Relaxed structures: HfZrS2Se2

In HfZrS2Se2, one Se atom in 8 (next to 3 Zr) was replaced by P or Bi. All runs used one cell of 24 atoms, in which the atoms and the lattice relaxed.

HfZrS2Se2 (P2/m), relaxed in r2SCAN+D3(BJ):
{"group": "P2/m", "cell": {"a": 6.423, "b": 3.712, "c": 12.117, "beta": 91.18}, "sites": [["Hf", "1c", 0, 0, 0.5], ["Hf", "1h", 0.5, 0.5, 0.5], ["S", "2n", 0.1717, 0.5, 0.1165], ["S", "2n", 0.1717, 0.5, 0.6145], ["Se", "2m", 0.3287, 0, 0.8671], ["Se", "2m", 0.3289, 0, 0.369], ["Zr", "1a", 0, 0, 0], ["Zr", "1e", 0.5, 0.5, 0]]}

HfZrS2Se2 (P2/m), relaxed in rVV10:
{"group": "P2/m", "cell": {"a": 6.488, "b": 3.749, "c": 12.097, "beta": 91.32}, "sites": [["Hf", "1c", 0, 0, 0.5], ["Hf", "1h", 0.5, 0.5, 0.5], ["S", "2n", 0.1723, 0.5, 0.118], ["S", "2n", 0.1723, 0.5, 0.6162], ["Se", "2m", 0.328, 0, 0.8644], ["Se", "2m", 0.3281, 0, 0.3661], ["Zr", "1a", 0, 0, 0], ["Zr", "1e", 0.5, 0.5, 0]]}

HfZrS2Se2 (P2/m), relaxed in r2SCAN+rVV10:
{"group": "P2/m", "cell": {"a": 6.426, "b": 3.714, "c": 12.132, "beta": 91.15}, "sites": [["Hf", "1c", 0, 0, 0.5], ["Hf", "1h", 0.5, 0.5, 0.5], ["S", "2n", 0.1716, 0.5, 0.1166], ["S", "2n", 0.1717, 0.5, 0.6145], ["Se", "2m", 0.3288, 0, 0.8671], ["Se", "2m", 0.329, 0, 0.3691], ["Zr", "1a", 0, 0, 0], ["Zr", "1e", 0.5, 0.5, 0]]}

P substituting for Se (next to 3 Zr) in HfZrS2Se2 (P2/m), 1 in 8, relaxed in r2SCAN+D3(BJ):
24
Lattice="-6.4082 -3.7007 -0.0285 6.4082 -3.7007 0.0285 0.0589 -3.7007 11.9498" pbc="T T T"
Zr -3.208 -5.518 0.022
Zr -6.343 -3.701 0.018
Zr 0.011 -3.701 0.028
Zr -3.208 -1.883 0.022
S -1.058 -5.542 1.435
S -1.058 -1.859 1.435
P -4.25 -3.701 1.495
Se 2.137 -3.701 1.645
Se -2.115 -7.401 4.376
Se -2.135 -3.701 4.357
S -5.313 -5.542 4.545
S 1.095 -5.56 4.573
Hf 0.013 -3.701 5.943
Hf 0.015 -7.401 5.97
Hf -3.191 -5.551 5.952
Hf 3.217 -5.551 5.98
S -1.064 -5.543 7.344
S 5.344 -5.559 7.372
Se 2.148 -7.401 7.568
Se 2.136 -3.701 7.555
Se -2.043 -7.401 10.329
Se 4.355 -7.401 10.385
S 1.145 -9.239 10.546
S 1.145 -5.564 10.546

P substituting for Se (next to 3 Zr) in HfZrS2Se2 (P2/m), 1 in 8, relaxed in rVV10:
24
Lattice="-6.4749 -3.7381 -0.0364 6.4749 -3.7381 0.0364 0.0742 -3.7381 11.9649" pbc="T T T"
Zr -3.242 -5.571 0.02
Zr -6.401 -3.738 0.016
Zr 0.012 -3.738 0.024
Zr -3.242 -1.905 0.02
S -1.069 -5.598 1.447
S -1.069 -1.878 1.447
P -4.293 -3.738 1.508
Se 2.159 -3.738 1.675
Se -2.129 -7.476 4.349
Se -2.151 -3.738 4.329
S -5.362 -5.597 4.528
S 1.113 -5.617 4.565
Hf 0.02 -7.476 5.98
Hf -3.219 -5.607 5.957
Hf 3.256 -5.607 5.993
Hf 0.02 -3.738 5.951
S -1.072 -5.599 7.369
S 5.402 -5.616 7.406
Se 2.174 -7.476 7.614
Se 2.16 -3.738 7.6
Se -2.044 -7.476 10.309
Se 4.42 -7.476 10.376
S 1.176 -9.332 10.545
S 1.176 -5.62 10.545

P substituting for Se (next to 3 Zr) in HfZrS2Se2 (P2/m), 1 in 8, relaxed in r2SCAN+rVV10:
24
Lattice="-6.4136 -3.7024 -0.0276 6.4136 -3.7024 0.0276 0.0573 -3.7024 11.9692" pbc="T T T"
Zr -3.208 -5.521 0.022
Zr -6.347 -3.702 0.019
Zr 0.013 -3.702 0.027
Zr -3.208 -1.884 0.022
S -1.057 -5.545 1.438
S -1.057 -1.86 1.438
P -4.25 -3.702 1.499
Se 2.142 -3.702 1.646
Se -2.121 -7.405 4.384
Se -2.14 -3.702 4.366
S 1.093 -5.563 4.582
S -5.321 -5.545 4.554
Hf 0.011 -7.405 5.98
Hf -3.197 -5.554 5.962
Hf 3.216 -5.554 5.99
Hf 0.011 -3.702 5.954
S 5.345 -5.562 7.383
S -1.068 -5.546 7.355
Se 2.147 -7.405 7.579
Se 2.135 -3.702 7.566
Se -2.045 -7.405 10.346
Se 4.359 -7.405 10.401
S 1.147 -9.243 10.563
S 1.147 -5.566 10.563

Bi substituting for Se (next to 3 Zr) in HfZrS2Se2 (P2/m), 1 in 8, spin-polarized, relaxed in r2SCAN+D3(BJ):
24
Lattice="-6.4342 -3.6802 -0.0851 6.4342 -3.6802 0.0851 0.1602 -3.6802 12.4243" pbc="T T T"
Zr -0.028 -3.68 0
S -1.125 -5.529 1.331
S -1.125 -1.832 1.331
Se 2.108 -3.68 1.632
Bi -4.379 -3.68 1.936
Se -2.017 -7.36 4.629
Se -2.021 -3.68 4.633
S -5.232 -5.519 4.802
S 1.202 -5.521 4.887
Hf -3.111 -5.523 6.219
Hf 0.096 -7.36 6.275
Hf 3.323 -5.518 6.304
Hf 0.107 -3.68 6.256
S -0.997 -5.518 7.641
S 5.438 -5.523 7.726
Se 2.228 -7.36 7.877
Se 2.226 -3.68 7.881
Se -1.965 -7.36 10.7
Se 4.424 -7.36 10.742
S 1.235 -9.177 10.942
S 1.235 -5.544 10.942
Zr -3.056 -5.507 12.242
Zr 3.378 -5.534 12.327
Zr 0.138 -3.68 12.26

Bi substituting for Se (next to 3 Zr) in HfZrS2Se2 (P2/m), 1 in 8, spin-polarized, relaxed in rVV10:
24
Lattice="-6.4984 -3.7177 -0.0937 6.4984 -3.7177 0.0937 0.1784 -3.7177 12.412" pbc="T T T"
Zr -0.029 -3.718 0.014
S -1.138 -5.587 1.346
S -1.138 -1.849 1.346
Se 2.132 -3.718 1.669
Bi -4.427 -3.718 1.965
Se -2.027 -7.435 4.583
Se -2.037 -3.718 4.587
S -5.276 -5.573 4.772
S 1.222 -5.58 4.866
Hf -3.135 -5.58 6.211
Hf 0.118 -3.718 6.239
Hf 0.098 -7.435 6.278
Hf 3.364 -5.573 6.305
S -1.002 -5.571 7.653
S 5.497 -5.582 7.746
Se 2.255 -7.435 7.908
Se 2.249 -3.718 7.911
Se -1.963 -7.435 10.655
Se 4.49 -7.435 10.7
S 1.267 -9.268 10.917
S 1.267 -5.603 10.917
Zr -3.065 -5.56 12.22
Zr 0.162 -3.718 12.237
Zr 3.433 -5.593 12.313

Bi substituting for Se (next to 3 Zr) in HfZrS2Se2 (P2/m), 1 in 8, spin-polarized, relaxed in r2SCAN+rVV10:
24
Lattice="-6.4374 -3.6824 -0.0847 6.4374 -3.6824 0.0847 0.1592 -3.6824 12.4413" pbc="T T T"
Zr -0.029 -3.682 -0.001
S -1.125 -5.532 1.333
S -1.125 -1.833 1.333
Se 2.109 -3.682 1.634
Bi -4.379 -3.682 1.939
Se -2.018 -7.365 4.636
Se -2.023 -3.682 4.641
S -5.236 -5.523 4.81
S 1.202 -5.524 4.895
Hf -3.113 -5.526 6.228
Hf 0.095 -7.365 6.283
Hf 3.324 -5.521 6.313
Hf 0.107 -3.682 6.265
S -0.998 -5.521 7.651
S 5.44 -5.526 7.736
Se 2.229 -7.365 7.886
Se 2.227 -3.682 7.89
Se -1.968 -7.365 10.715
Se 4.425 -7.365 10.757
S 1.234 -9.182 10.957
S 1.234 -5.547 10.957
Zr -3.059 -5.51 12.259
Zr 3.379 -5.538 12.344
Zr 0.137 -3.682 12.278
